Crystal record: Nb4B2SnP (P-6m2)

This crystal was modelled from Nb4B2SnAs (P-6m2) by replacing As by P.

Structure relaxed by r2SCAN in our DFT code. Also run on that structure: the hybrid HSE06 (our DFT code). Relaxed separately: PBEsol (our DFT code).

Computing times, on virtual CPUs of a shared AMD EPYC server
Method | k-points | One run
r2SCAN (our DFT code) | 13×13×3 | 52 s on 1 CPU
PBEsol (our DFT code) | 13×13×3 | 30 s on 1 CPU
rSCAN (VASP) | 13×13×3 | not given
HSE06 (our DFT code) | 11×11×3 | 42 s on 6 CPUs
HISS (our DFT code) | 11×11×3 | 44 s on 6 CPUs
One run is the wall time to compute the 8-atom cell from scratch, at fixed geometry with those k-points, plus any analysis of its bands, orbitals and charges, which differs between methods.

The formation energy's elemental references include orthorhombic P. The resistivity is only the part that phonons cause in a perfect, ordered crystal, by the Boltzmann equation with harmonic phonons and no thermal expansion. In tests, half of 74 compounds measured 1.1 to 2 times r2SCAN's value, or 1.2 to 2.1 times PBEsol's, in part from their defects. A quarter measured more, carbides often several times as much, and a few about a third less than was computed. The mean over directions is the inverse of the mean conductivity, and is near a polycrystal's value. HSE06 tends to make a metal's bands too wide and its moments too large, so a GGA is often nearer to measurement. The density of states is a broadened average over interpolated bands, and can be 20% or more from the value at the Fermi level itself.

Property | r2SCAN | HSE06 | PBEsol
Formation energy (eV/atom) | −0.721 | n/a | −0.714
Volume per atom (Å³) | 15.31 | n/a | 14.96
Resistivity from phonons at 300 K (mean over directions), in μΩ cm | 25.5 | n/a | 22.4
Bulk modulus (GPa) | n/a | n/a | 188
Density of states at E_F (states/eV per atom) | 0.38 | 0.30 | 0.38

It has no band gap in r2SCAN, and the states at the Fermi level are mainly Nb d. It has none in HSE06 or HISS either.

At 0 K, r2SCAN finds no imaginary vibration in a supercell of 400 atoms.

The crystal is hexagonal (P-6m2). Its primitive cell in extended XYZ format, in Å:
8
Lattice="3.3221 0 0 -1.6611 2.8771 0 0 0 12.8133" pbc="T T T"
B 1.661 0.959 3.451
B 1.661 0.959 9.362
P 0 1.918 6.407
Nb 0 0 4.715
Nb 0 0 8.098
Nb 0 1.918 2.264
Nb 0 1.918 10.55
Sn 0 0 0